Relaxed structures: Ti2MnPt2CuAl2

In Ti2MnPt2CuAl2, one Al atom in 8 was replaced by Si or Ge. All runs used one cell of 32 atoms, in which the atoms and the lattice relaxed.

Ti2MnPt2CuAl2 (P-4m2), relaxed in r2SCAN:
{"group": "P-4m2", "cell": {"a": 4.28, "c": 6.097}, "sites": [["Al", "2g", 0, 0.5, 0.7493], ["Cu", "1c", 0.5, 0.5, 0.5], ["Mn", "1a", 0, 0, 0], ["Pt", "1b", 0.5, 0.5, 0], ["Pt", "1d", 0, 0, 0.5], ["Ti", "2g", 0, 0.5, 0.2464]]}

Si substituting for Al in Ti2MnPt2CuAl2 (P-4m2), 1 in 8, relaxed in r2SCAN:
32
Lattice="0 8.5503 0 -8.5554 0 0 4.2777 4.2752 6.0856" pbc="T T T"
Ti -4.278 2.138 1.513
Ti 0 2.138 1.488
Al -6.416 4.273 1.526
Al -2.139 4.273 1.526
Ti -4.278 6.413 1.501
Ti 0 6.413 1.516
Al -6.416 8.552 1.526
Al -2.139 8.552 1.526
Pt -4.278 4.273 3.033
Cu -6.395 6.413 3.045
Cu -2.16 6.413 3.045
Pt -4.278 8.552 3.033
Pt 0 4.244 3.053
Pt 0 8.581 3.053
Cu -2.081 10.688 3.075
Cu 2.081 10.688 3.075
Al 0 6.413 4.548
Al -4.278 10.688 4.547
Ti -2.143 4.279 4.58
Ti 2.143 4.279 4.58
Al -4.278 6.413 4.559
Ti -2.143 8.546 4.58
Ti 2.143 8.546 4.58
Si 0 10.688 4.597
Pt -2.127 6.413 6.082
Pt 2.127 6.413 6.082
Mn -4.278 8.553 6.084
Mn 0 8.585 6.062
Pt -2.137 10.688 6.075
Pt 2.137 10.688 6.075
Mn -4.278 12.823 6.084
Mn 0 12.791 6.062

Si substituting for Al in Ti2MnPt2CuAl2 (P-4m2), 1 in 8, relaxed in PBEsol:
32
Lattice="0 8.5185 0 -8.5294 0 0 4.2647 4.2592 6.0441" pbc="T T T"
Ti -4.265 2.13 1.499
Ti 0 2.13 1.46
Al -6.398 4.257 1.519
Al -2.131 4.257 1.519
Ti -4.265 6.389 1.473
Ti 0 6.389 1.506
Al -6.398 8.521 1.519
Al -2.131 8.521 1.519
Pt 0 4.221 3.032
Pt -4.265 4.259 3.009
Cu -6.369 6.389 3.023
Cu -2.16 6.389 3.023
Pt -4.265 8.519 3.009
Pt 0 8.556 3.032
Cu -2.063 10.648 3.056
Cu 2.063 10.648 3.056
Al -4.265 6.389 4.527
Al 0 6.389 4.508
Al -4.265 10.648 4.508
Ti -2.138 4.263 4.559
Ti 2.138 4.263 4.559
Ti -2.138 8.515 4.559
Ti 2.138 8.515 4.559
Si 0 10.648 4.577
Mn -4.265 4.26 6.039
Pt -2.113 6.389 6.042
Pt 2.113 6.389 6.042
Mn -4.265 8.518 6.039
Mn 0 8.562 6.015
Pt -2.146 10.648 6.039
Pt 2.146 10.648 6.039
Mn 0 12.735 6.015

Si substituting for Al in Ti2MnPt2CuAl2 (P-4m2), 1 in 8, relaxed in HSE06:
32
Lattice="0 8.5523 0 -8.5566 0 0 4.2783 4.2762 6.0691" pbc="T T T"
Mn 0 4.281 0.001
Mn 0 8.548 0.001
Ti -4.278 2.138 1.507
Ti 0 2.138 1.489
Al -6.415 4.274 1.52
Al -2.142 4.274 1.52
Ti -4.278 6.414 1.5
Ti 0 6.414 1.514
Al -6.415 8.554 1.52
Al -2.142 8.554 1.52
Pt -4.278 4.279 3.029
Cu -6.396 6.414 3.037
Cu -2.161 6.414 3.037
Pt -4.278 8.549 3.029
Pt 0 4.242 3.051
Pt 0 8.587 3.051
Cu -2.104 10.69 3.053
Cu 2.104 10.69 3.053
Al 0 6.414 4.542
Al -4.278 10.69 4.54
Ti -2.144 4.28 4.566
Ti 2.144 4.28 4.566
Al -4.278 6.414 4.552
Ti -2.144 8.548 4.566
Ti 2.144 8.548 4.566
Si 0 10.69 4.576
Pt -2.132 6.414 6.065
Pt 2.132 6.414 6.065
Mn 0 8.577 6.051
Pt -2.128 10.69 6.055
Pt 2.128 10.69 6.055
Mn 0 12.804 6.051

Ge substituting for Al in Ti2MnPt2CuAl2 (P-4m2), 1 in 8, relaxed in r2SCAN:
32
Lattice="0 8.56 0 -8.5696 0 0 4.2848 4.28 6.1002" pbc="T T T"
Pt -6.457 6.42 0.025
Pt -2.112 6.42 0.025
Ti -4.285 2.14 1.499
Ti 0 2.14 1.511
Al -6.423 4.276 1.532
Al -2.146 4.276 1.532
Ti -4.285 6.42 1.505
Ti 0 6.42 1.522
Al -6.423 8.564 1.532
Al -2.146 8.564 1.532
Cu -6.399 2.14 3.034
Cu -2.171 2.14 3.034
Pt -4.285 4.281 3.047
Pt 0 4.307 3.033
Pt 0 8.533 3.033
Pt -4.285 8.559 3.047
Cu -6.404 6.42 3.064
Cu -2.165 6.42 3.064
Ti -2.147 4.276 4.596
Ti 2.147 4.276 4.596
Al -4.285 6.42 4.571
Al 0 6.42 4.574
Ti -2.147 8.564 4.596
Ti 2.147 8.564 4.596
Al -4.285 10.7 4.566
Ge 0 10.7 4.576
Mn -4.285 4.288 6.093
Pt -2.143 6.42 6.094
Pt 2.143 6.42 6.094
Mn -4.285 8.552 6.093
Mn 0 8.57 6.094
Mn 0 12.83 6.094

Ge substituting for Al in Ti2MnPt2CuAl2 (P-4m2), 1 in 8, relaxed in PBEsol:
32
Lattice="0 8.5298 0 -8.5418 0 0 4.2709 4.2649 6.0609" pbc="T T T"
Pt -6.449 6.397 0.032
Pt -2.092 6.397 0.032
Ti -4.271 2.132 1.486
Ti 0 2.132 1.488
Al -6.403 4.261 1.525
Al -2.139 4.261 1.525
Ti -4.271 6.397 1.478
Ti 0 6.397 1.511
Al -6.403 8.534 1.525
Al -2.139 8.534 1.525
Cu -6.393 2.132 3.019
Cu -2.149 2.132 3.019
Pt -4.271 4.266 3.024
Pt 0 4.288 3.012
Cu -6.38 6.397 3.043
Cu -2.161 6.397 3.043
Pt -4.271 8.529 3.024
Pt 0 8.507 3.012
Al -4.271 6.397 4.538
Al 0 6.397 4.539
Al -4.271 10.662 4.529
Ti -2.142 4.259 4.576
Ti 2.142 4.259 4.576
Ti -2.142 8.535 4.576
Ti 2.142 8.535 4.576
Ge 0 10.662 4.556
Mn -4.271 4.277 6.049
Mn -4.271 8.518 6.049
Mn 0 8.546 6.047
Mn 0 12.778 6.047
Pt -2.132 6.397 6.057
Pt 2.132 6.397 6.057

Ge substituting for Al in Ti2MnPt2CuAl2 (P-4m2), 1 in 8, relaxed in HSE06:
32
Lattice="0 8.563 0 -8.5679 0 0 4.284 4.2815 6.0866" pbc="T T T"
Pt -6.44 6.422 0.014
Pt -2.128 6.422 0.014
Ti -4.284 2.141 1.501
Ti 0 2.141 1.502
Al -6.422 4.279 1.525
Al -2.146 4.279 1.525
Ti -4.284 6.422 1.509
Ti 0 6.422 1.518
Al -6.422 8.565 1.525
Al -2.146 8.565 1.525
Cu -6.399 2.141 3.028
Cu -2.169 2.141 3.028
Pt -4.284 4.285 3.044
Pt 0 4.295 3.036
Pt -4.284 8.559 3.044
Pt 0 8.55 3.036
Cu -6.408 6.422 3.052
Cu -2.159 6.422 3.052
Ti -2.148 4.282 4.583
Ti 2.148 4.282 4.583
Al -4.284 6.422 4.566
Al 0 6.422 4.564
Ti -2.148 8.562 4.583
Ti 2.148 8.562 4.583
Al -4.284 10.704 4.561
Ge 0 10.704 4.561
Mn -4.284 4.286 6.084
Mn 0 4.28 6.083
Pt -2.142 6.422 6.082
Pt 2.142 6.422 6.082
Mn -4.284 8.559 6.084
Mn 0 8.564 6.083
